Ca2BiBr (P-6m2)

Ca2BiBr was modelled from Mn2AsCl (P-6m2; itself made from MnTe by substitution) by replacing As by Bi, then replacing Cl by Br, then replacing Mn by Ca.

GPAW relaxed the cell in PBE, with GPAW's PBE PAW data sets, plane waves to 550 eV, Gaussian smearing of 0.1 eV. That geometry also served for the hybrid HSEsol (our DFT code) and r2SCAN (our DFT code). A copy was also relaxed with the machine-learned potential PET-OMat-S.

Computing times, on virtual CPUs of a shared Intel Xeon (Granite Rapids) server
Method | k-points | One run
PBE (GPAW) | 10×10×5 | not given
r2SCAN (our DFT code) | 10×10×5 | 24 s on 1 CPU
HSEsol (our DFT code) | 6×6×3 | 2.2 min on 1 CPU
PET-OMat-S | n/a | under 1 s on 1 CPU
One run is the wall time to compute the 4-atom cell from scratch, at fixed geometry with those k-points, plus any analysis of its bands, orbitals and charges, which differs between methods.

Spin-orbit coupling is left out of the properties listed below, though the crystal holds Bi. The formation energy's elemental references include the Br2 molecule.

Hexagonal, P-6m2 (No. 187), with a = 4.536 Å, c = 7.717 Å
Br 1d (1/3, 2/3, 1/2)
Ca 2i (2/3, 1/3, 0.228)
Bi 1a (0, 0, 0)

At 0 K, PET-OMat-S finds no imaginary vibration in a supercell of 32 atoms.

Property | Method and value
Band gap (eV) | PBE gives 0.11, HSEsol gives 0.35, r2SCAN gives 0.43
Formation energy (eV/atom) | PBE gives −1.231, PET-OMat-S gives −1.226
Volume per atom (Å³) | PBE gives 34.37, PET-OMat-S gives 34.46
Bulk modulus (GPa) | PET-OMat-S gives 23

The PBE gap is so narrow that the bands may be crossed or inverted. LDA in our DFT code disagrees on the volume per atom, giving 30.63 Å³.